Relaxed structures: HfS2

In a sheet of HfS2, a fraction x of the Hf atoms was replaced by Nb. Every composition used one cell of 12 atoms with 4 of these sites, and the atoms and the in-plane lattice relaxed.

A sheet of HfS2, relaxed in PBE (GPAW):
12
Lattice="7.0846 0 0 -3.5423 6.1354 0 0 0 16.1308" pbc="T T F"
S 0 2.045 6.496
S 3.542 2.045 6.496
S -1.771 5.113 6.496
S 1.771 5.113 6.496
Hf 1.771 1.023 8.065
Hf 5.313 1.023 8.065
Hf 0 4.09 8.065
Hf 3.542 4.09 8.065
S 0 2.045 9.634
S 3.542 2.045 9.634
S -1.771 5.113 9.634
S 1.771 5.113 9.634

A sheet of Hf3NbS8, relaxed in PBE (GPAW):
12
Lattice="6.9834 0 0 -3.4917 6.0478 0 0 0 16.1249" pbc="T T F"
S 0.058 1.983 6.503
S 3.434 1.983 6.503
S 1.746 5.04 6.467
S -1.746 5.107 6.503
Nb 1.746 1.008 8.062
Hf 5.238 0.998 8.062
Hf 0.009 4.037 8.062
Hf 3.483 4.037 8.062
S 0.058 1.983 9.622
S 3.434 1.983 9.622
S -1.746 5.107 9.622
S 1.746 5.04 9.658

A sheet of HfNbS4, relaxed in PBE (GPAW):
12
Lattice="6.8795 -0.0022 0 -3.4416 5.9611 0 0 0 16.1157" pbc="T T F"
S 0.053 2.017 6.512
S 3.397 1.961 6.468
S 1.676 4.942 6.468
S -1.668 4.998 6.512
Nb 1.72 0.993 8.058
Hf 5.137 0.979 8.058
Nb -0.001 3.973 8.058
Hf 3.416 3.959 8.058
S 0.053 2.017 9.604
S 3.397 1.961 9.647
S 1.676 4.942 9.647
S -1.668 4.998 9.604

A sheet of HfNb3S8, relaxed in PBE (GPAW):
12
Lattice="6.7781 0 0 -3.389 5.87 0 0 0 16.1065" pbc="T T F"
S 3.389 1.919 6.467
S 0 1.957 6.541
S -1.662 4.911 6.467
S 1.662 4.911 6.467
Nb 1.749 0.947 8.053
Nb 5.029 0.947 8.053
Hf 3.389 3.913 8.053
Nb 0 3.976 8.053
S 3.389 1.919 9.639
S 0 1.957 9.565
S -1.662 4.911 9.639
S 1.662 4.911 9.639
